Relaxed structures: GeSi2

One point defect at a time was put into GeSi2: Si vacancy (site 3 of 8); Si vacancy (site 6 of 8); Si-on-Ge antisite (site 2 of 4). The perfect cell has 36 atoms. Its lattice was held, and the atoms relaxed.

A neutral Si vacancy (site 3 of 8) in GeSi2 (P3m1), 36-atom cell, relaxed in PBEsol (GPAW):
{"group": "P31m", "cell": {"a": 6.758, "c": 19.109}, "sites": [["Ge", "1a", 0, 0, 0.0793], ["Ge", "2b", "1/3", "2/3", 0.08], ["Ge", "3c", 0, 0.288, 0.7399], ["Ge", "3c", 0, 0.336, 0.3764], ["Ge", "3c", 0, 0.6718, 0.4253], ["Si", "1a", 0, 0, 0.2078], ["Si", "1a", 0, 0, 0.6056], ["Si", "2b", "1/3", "2/3", 0.2076], ["Si", "2b", "1/3", "2/3", 0.5884], ["Si", "2b", "1/3", "2/3", 0.7111], ["Si", "3c", 0, 0.3276, 0.8691], ["Si", "3c", 0, 0.3342, 0.2488], ["Si", "3c", 0, 0.6646, 0.9104], ["Si", "3c", 0, 0.6652, 0.0353], ["Si", "3c", 0, 0.6742, 0.5532]]}

A neutral Si vacancy (site 6 of 8) in GeSi2 (P3m1), 36-atom cell, relaxed in PBEsol (GPAW):
{"group": "P31m", "cell": {"a": 6.758, "c": 19.109}, "sites": [["Ge", "1a", 0, 0, 0.1196], ["Ge", "2b", "1/3", "2/3", 0.0821], ["Ge", "3c", 0, 0.3268, 0.3626], ["Ge", "3c", 0, 0.3349, 0.7528], ["Ge", "3c", 0, 0.665, 0.4134], ["Si", "1a", 0, 0, 0.5831], ["Si", "1a", 0, 0, 0.7088], ["Si", "2b", "1/3", "2/3", 0.2072], ["Si", "2b", "1/3", "2/3", 0.5831], ["Si", "2b", "1/3", "2/3", 0.7079], ["Si", "3c", 0, 0.3077, 0.2347], ["Si", "3c", 0, 0.3365, 0.8811], ["Si", "3c", 0, 0.6656, 0.5415], ["Si", "3c", 0, 0.6735, 0.9225], ["Si", "3c", 0, 0.6846, 0.0479]]}

A neutral Si-on-Ge antisite (site 2 of 4) in GeSi2 (P3m1), 36-atom cell, relaxed in PBEsol (GPAW):
{"group": "P31m", "cell": {"a": 6.758, "c": 19.109}, "sites": [["Ge", "1a", 0, 0, 0.7501], ["Ge", "2b", "1/3", "2/3", 0.3735], ["Ge", "2b", "1/3", "2/3", 0.7504], ["Ge", "3c", 0, 0.3282, 0.4184], ["Ge", "3c", 0, 0.6672, 0.0824], ["Si", "1a", 0, 0, 0.2497], ["Si", "1a", 0, 0, 0.3734], ["Si", "1a", 0, 0, 0.8765], ["Si", "2b", "1/3", "2/3", 0.2477], ["Si", "2b", "1/3", "2/3", 0.8765], ["Si", "3c", 0, 0.3326, 0.5444], ["Si", "3c", 0, 0.3334, 0.9163], ["Si", "3c", 0, 0.3336, 0.0395], ["Si", "3c", 0, 0.6663, 0.5842], ["Si", "3c", 0, 0.6664, 0.7074], ["Si", "3c", 0, 0.6673, 0.2087]]}
